Crystal record: Ba2SrZr3O9 (P3m1)

This crystal was derived from Ba2SrTi3O9 (P3m1; itself made from BaTiO3 by substitution) by replacing Ti by Zr.

Structure relaxed by PBEsol in our DFT code. Also run on that structure: the hybrid HSE06 (our DFT code). Relaxed separately: the machine-learned potential MACE-MPA-0.

Computing times, on virtual CPUs of a shared AMD EPYC server
Method | k-points | One run
PBEsol (our DFT code) | 6×6×4 | 40 s on 1 CPU
OFR2 (VASP) | 6×6×4 | not given
r2SCAN (GPAW) | 6×6×4 | not given
DSH (VASP) | 3×3×2 | not given
HSE06 (our DFT code) | 3×3×2 | 66 s on 1 CPU
HSE06+BSE (VASP) | 5×5×3 | not given
MACE-MPA-0 | n/a | under 1 s on 1 CPU
One run is the wall time to compute the 15-atom cell from scratch, at fixed geometry with those k-points, plus any analysis of its bands, orbitals and charges, which differs between methods. One run of DSH (VASP) leaves out the run for its permittivity. The time of a method with +BSE in its name includes its semilocal bands and screening, but not the run whose gap it borrows.

Band gap (eV): PBEsol gives 3.22, HSE06 gives 4.79
Formation energy (eV/atom): PBEsol gives −3.360, MACE-MPA-0 gives −3.370
Volume per atom (Å³): PBEsol gives 14.44, MACE-MPA-0 gives 15.22
Harmonic-mean electron mass (m_e): PBEsol gives 0.491
Mean electronic permittivity: PBEsol gives 4.83

In PBEsol the gap is indirect; the valence edge is mainly O p; the conduction edge is mainly Zr d. The hybrid DSH in the program VASP disagrees on the band gap, giving 6.01 eV. Excitons were added by the Bethe-Salpeter equation (HSE06+BSE, in VASP), on r2SCAN bands moved rigidly to the gap of HSE06. The equation's k-mesh and limited bands can put its refractive index 5% off, or 10% near the absorption edge. HSE06's gap is often 1 to 3 eV too narrow in a wide-gap crystal, and about 1 eV in a thin film, which puts the excitons too low by as much, and an index up to 15% too high. In HSE06+BSE, the mean refractive index at 589 nm is 2.14.

At 0 K, PBEsol finds it unstable, with imaginary vibration at the zone centre (down to 110i cm⁻¹). OFR2 in the program VASP relaxes the crystal into a higher symmetry, or very nearly so.

The crystal is trigonal (P3m1). Its primitive cell in POSCAR format:
Ba2SrZr3O9
1.0
5.8897 0 0
-2.9449 5.1006 0
0 0 7.212
O Zr Sr Ba
9 3 1 2
Direct
0.8329 0.1671 0.6594
0.8329 0.6658 0.6594
0.3342 0.1671 0.6594
0.4978 0.5022 0.9889
0.4978 0.9956 0.9889
0.0044 0.5022 0.9889
0.1668 0.8332 0.3274
0.1668 0.3335 0.3274
0.6665 0.8332 0.3274
0 0 0.4956
0.6667 0.3333 0.8279
0.3333 0.6667 0.1633
0.3333 0.6667 0.6721
0 0 0.9944
0.6667 0.3333 0.3324

Zr has 6 O at 2.07 to 2.10 Å.